Relaxed structures: SiC

In SiC, every Si atom was replaced by Sn or Ta. Each began in the structure of SiC, and the atoms and the lattice relaxed within its symmetry.

TaC (P3m1), relaxed in PBEsol (VASP):
{"group": "P3m1", "cell": {"a": 3.439, "c": 13.406}, "sites": [["C", "1a", 0, 0, 0.0492], ["C", "1a", 0, 0, 0.4448], ["C", "1b", "1/3", "2/3", 0.245], ["C", "1b", "1/3", "2/3", 0.8516], ["C", "1c", "2/3", "1/3", 0.648], ["Ta", "1a", 0, 0, 0.2025], ["Ta", "1a", 0, 0, 0.6015], ["Ta", "1b", "1/3", "2/3", 0.0061], ["Ta", "1b", "1/3", "2/3", 0.3988], ["Ta", "1c", "2/3", "1/3", 0.8024]]}
